Relaxed structures: Hf2Ir2BiSb

In Hf2Ir2BiSb, every Hf atom was replaced by Ti or Zr. Each began in the structure of Hf2Ir2BiSb, and the atoms and the lattice relaxed within its symmetry.

Hf2Ir2BiSb (P-4m2), relaxed in LDA (VASP):
{"group": "P-4m2", "cell": {"a": 4.447, "c": 6.293}, "sites": [["Bi", "1d", 0, 0, 0.5], ["Hf", "1a", 0, 0, 0], ["Hf", "1c", 0.5, 0.5, 0.5], ["Ir", "2g", 0, 0.5, 0.2431], ["Sb", "1b", 0.5, 0.5, 0]]}

Hf2Ir2BiSb (P-4m2), relaxed in SCAN+rVV10 (VASP):
{"group": "P-4m2", "cell": {"a": 4.441, "c": 6.283}, "sites": [["Bi", "1d", 0, 0, 0.5], ["Hf", "1a", 0, 0, 0], ["Hf", "1c", 0.5, 0.5, 0.5], ["Ir", "2g", 0, 0.5, 0.2431], ["Sb", "1b", 0.5, 0.5, 0]]}

Hf2Ir2BiSb (P-4m2), relaxed in B3PW91 (VASP):
{"group": "P-4m2", "cell": {"a": 4.486, "c": 6.349}, "sites": [["Bi", "1d", 0, 0, 0.5], ["Hf", "1a", 0, 0, 0], ["Hf", "1c", 0.5, 0.5, 0.5], ["Ir", "2g", 0, 0.5, 0.2431], ["Sb", "1b", 0.5, 0.5, 0]]}

Hf2Ir2BiSb (P-4m2), relaxed in optB88-vdW (CP2K):
{"group": "P-4m2", "cell": {"a": 4.542, "c": 6.426}, "sites": [["Bi", "1d", 0, 0, 0.5], ["Hf", "1a", 0, 0, 0], ["Hf", "1c", 0.5, 0.5, 0.5], ["Ir", "2g", 0, 0.5, 0.2426], ["Sb", "1b", 0.5, 0.5, 0]]}

Ti2Ir2BiSb (P-4m2), relaxed in PBEsol (our DFT code):
{"group": "P-4m2", "cell": {"a": 4.36, "c": 6.175}, "sites": [["Bi", "1d", 0, 0, 0.5], ["Ir", "2g", 0, 0.5, 0.2418], ["Sb", "1b", 0.5, 0.5, 0], ["Ti", "1a", 0, 0, 0], ["Ti", "1c", 0.5, 0.5, 0.5]]}

Ti2Ir2BiSb (P-4m2), relaxed in r2SCAN (our DFT code):
{"group": "P-4m2", "cell": {"a": 4.383, "c": 6.206}, "sites": [["Bi", "1d", 0, 0, 0.5], ["Ir", "2g", 0, 0.5, 0.2419], ["Sb", "1b", 0.5, 0.5, 0], ["Ti", "1a", 0, 0, 0], ["Ti", "1c", 0.5, 0.5, 0.5]]}

Ti2Ir2BiSb (P-4m2), relaxed in LDA (VASP):
{"group": "P-4m2", "cell": {"a": 4.34, "c": 6.146}, "sites": [["Bi", "1d", 0, 0, 0.5], ["Ir", "2g", 0, 0.5, 0.2417], ["Sb", "1b", 0.5, 0.5, 0], ["Ti", "1a", 0, 0, 0], ["Ti", "1c", 0.5, 0.5, 0.5]]}

Ti2Ir2BiSb (P-4m2), relaxed in SCAN+rVV10 (VASP):
{"group": "P-4m2", "cell": {"a": 4.34, "c": 6.16}, "sites": [["Bi", "1d", 0, 0, 0.5], ["Ir", "2g", 0, 0.5, 0.2419], ["Sb", "1b", 0.5, 0.5, 0], ["Ti", "1a", 0, 0, 0], ["Ti", "1c", 0.5, 0.5, 0.5]]}

Ti2Ir2BiSb (P-4m2), relaxed in B3PW91 (VASP):
{"group": "P-4m2", "cell": {"a": 4.375, "c": 6.197}, "sites": [["Bi", "1d", 0, 0, 0.5], ["Ir", "2g", 0, 0.5, 0.2419], ["Sb", "1b", 0.5, 0.5, 0], ["Ti", "1a", 0, 0, 0], ["Ti", "1c", 0.5, 0.5, 0.5]]}

Ti2Ir2BiSb (P-4m2), relaxed in optB88-vdW (CP2K):
{"group": "P-4m2", "cell": {"a": 4.435, "c": 6.28}, "sites": [["Bi", "1d", 0, 0, 0.5], ["Ir", "2g", 0, 0.5, 0.2414], ["Sb", "1b", 0.5, 0.5, 0], ["Ti", "1a", 0, 0, 0], ["Ti", "1c", 0.5, 0.5, 0.5]]}

Zr2Ir2BiSb (P-4m2), relaxed in PBEsol (our DFT code):
{"group": "P-4m2", "cell": {"a": 4.487, "c": 6.349}, "sites": [["Bi", "1d", 0, 0, 0.5], ["Ir", "2g", 0, 0.5, 0.243], ["Sb", "1b", 0.5, 0.5, 0], ["Zr", "1a", 0, 0, 0], ["Zr", "1c", 0.5, 0.5, 0.5]]}

Zr2Ir2BiSb (P-4m2), relaxed in r2SCAN (our DFT code):
{"group": "P-4m2", "cell": {"a": 4.515, "c": 6.388}, "sites": [["Bi", "1d", 0, 0, 0.5], ["Ir", "2g", 0, 0.5, 0.2431], ["Sb", "1b", 0.5, 0.5, 0], ["Zr", "1a", 0, 0, 0], ["Zr", "1c", 0.5, 0.5, 0.5]]}

Zr2Ir2BiSb (P-4m2), relaxed in LDA (VASP):
{"group": "P-4m2", "cell": {"a": 4.469, "c": 6.324}, "sites": [["Bi", "1d", 0, 0, 0.5], ["Ir", "2g", 0, 0.5, 0.243], ["Sb", "1b", 0.5, 0.5, 0], ["Zr", "1a", 0, 0, 0], ["Zr", "1c", 0.5, 0.5, 0.5]]}

Zr2Ir2BiSb (P-4m2), relaxed in SCAN+rVV10 (VASP):
{"group": "P-4m2", "cell": {"a": 4.475, "c": 6.331}, "sites": [["Bi", "1d", 0, 0, 0.5], ["Ir", "2g", 0, 0.5, 0.243], ["Sb", "1b", 0.5, 0.5, 0], ["Zr", "1a", 0, 0, 0], ["Zr", "1c", 0.5, 0.5, 0.5]]}

Zr2Ir2BiSb (P-4m2), relaxed in B3PW91 (VASP):
{"group": "P-4m2", "cell": {"a": 4.509, "c": 6.381}, "sites": [["Bi", "1d", 0, 0, 0.5], ["Ir", "2g", 0, 0.5, 0.2431], ["Sb", "1b", 0.5, 0.5, 0], ["Zr", "1a", 0, 0, 0], ["Zr", "1c", 0.5, 0.5, 0.5]]}

Zr2Ir2BiSb (P-4m2), relaxed in optB88-vdW (CP2K):
{"group": "P-4m2", "cell": {"a": 4.561, "c": 6.454}, "sites": [["Bi", "1d", 0, 0, 0.5], ["Ir", "2g", 0, 0.5, 0.2428], ["Sb", "1b", 0.5, 0.5, 0], ["Zr", "1a", 0, 0, 0], ["Zr", "1c", 0.5, 0.5, 0.5]]}

Ti2Ir2BiSb (P-4m2), held on the lattice of Hf2Ir2BiSb, relaxed in HSE06 (our DFT code):
{"group": "P-4m2", "cell": {"a": 4.483, "c": 6.342}, "sites": [["Bi", "1d", 0, 0, 0.5], ["Ir", "2g", 0, 0.5, 0.242], ["Sb", "1b", 0.5, 0.5, 0], ["Ti", "1a", 0, 0, 0], ["Ti", "1c", 0.5, 0.5, 0.5]]}

Ti2Ir2BiSb (P-4m2), held on the lattice of Hf2Ir2BiSb, relaxed in PBEsol (our DFT code):
{"group": "P-4m2", "cell": {"a": 4.472, "c": 6.327}, "sites": [["Bi", "1d", 0, 0, 0.5], ["Ir", "2g", 0, 0.5, 0.2412], ["Sb", "1b", 0.5, 0.5, 0], ["Ti", "1a", 0, 0, 0], ["Ti", "1c", 0.5, 0.5, 0.5]]}

Ti2Ir2BiSb (P-4m2), held on the lattice of Hf2Ir2BiSb, relaxed in r2SCAN (our DFT code):
{"group": "P-4m2", "cell": {"a": 4.494, "c": 6.359}, "sites": [["Bi", "1d", 0, 0, 0.5], ["Ir", "2g", 0, 0.5, 0.2413], ["Sb", "1b", 0.5, 0.5, 0], ["Ti", "1a", 0, 0, 0], ["Ti", "1c", 0.5, 0.5, 0.5]]}

Ti2Ir2BiSb (P-4m2), held on the lattice of Hf2Ir2BiSb, relaxed in LDA (VASP):
{"group": "P-4m2", "cell": {"a": 4.448, "c": 6.293}, "sites": [["Bi", "1d", 0, 0, 0.5], ["Ir", "2g", 0, 0.5, 0.2412], ["Sb", "1b", 0.5, 0.5, 0], ["Ti", "1a", 0, 0, 0], ["Ti", "1c", 0.5, 0.5, 0.5]]}

Ti2Ir2BiSb (P-4m2), held on the lattice of Hf2Ir2BiSb, relaxed in SCAN+rVV10 (VASP):
{"group": "P-4m2", "cell": {"a": 4.442, "c": 6.282}, "sites": [["Bi", "1d", 0, 0, 0.5], ["Ir", "2g", 0, 0.5, 0.2415], ["Sb", "1b", 0.5, 0.5, 0], ["Ti", "1a", 0, 0, 0], ["Ti", "1c", 0.5, 0.5, 0.5]]}

Ti2Ir2BiSb (P-4m2), held on the lattice of Hf2Ir2BiSb, relaxed in B3PW91 (VASP):
{"group": "P-4m2", "cell": {"a": 4.486, "c": 6.349}, "sites": [["Bi", "1d", 0, 0, 0.5], ["Ir", "2g", 0, 0.5, 0.2415], ["Sb", "1b", 0.5, 0.5, 0], ["Ti", "1a", 0, 0, 0], ["Ti", "1c", 0.5, 0.5, 0.5]]}

Ti2Ir2BiSb (P-4m2), held on the lattice of Hf2Ir2BiSb, relaxed in optB88-vdW (CP2K):
{"group": "P-4m2", "cell": {"a": 4.541, "c": 6.426}, "sites": [["Bi", "1d", 0, 0, 0.5], ["Ir", "2g", 0, 0.5, 0.2407], ["Sb", "1b", 0.5, 0.5, 0], ["Ti", "1a", 0, 0, 0], ["Ti", "1c", 0.5, 0.5, 0.5]]}
